GaCBr (P-3m1)

This crystal was built from GaCI (C2/m; itself made from YCI by substitution) by replacing I by Br.

We optimised the atoms and lattice with plane-wave rev-vdW-DF2 in VASP, keeping the symmetry.

Computing times, on virtual CPUs of a shared server
Method | k-points | One run
rev-vdW-DF2 (VASP) | 11×11×11 | 2.2 min on 8 CPUs
One run is the wall time to compute the 6-atom cell from scratch, at fixed geometry with those k-points, plus any analysis of its bands, orbitals and charges, which differs between methods.

The density of states is a broadened average over interpolated bands, and can be 20% or more from the value at the Fermi level itself. The formation energy's elemental references include the Br2 molecule and diamond-cubic C.

The crystal is trigonal (P-3m1). Its primitive cell in POSCAR format:
GaCBr
1.0
2.8221 -1.711 0.9044
2.8221 1.711 0.9044
2.5356 0 11.5089
C Ga Br
2 2 2
Direct
0.5658 0.5658 0.9342
0.4342 0.4342 0.0658
0.0053 0.0053 0.1614
0.9947 0.9947 0.8386
0.507 0.507 0.6597
0.493 0.493 0.3403

Method | Formation energy (eV/atom) | Volume per atom (Å³) | Density of states at E_F (states/eV per atom)
rev-vdW-DF2 | −0.051 | 17.22 | 0.14

It has no band gap in rev-vdW-DF2, and the states at the Fermi level are mainly C p, Br p and Ga s.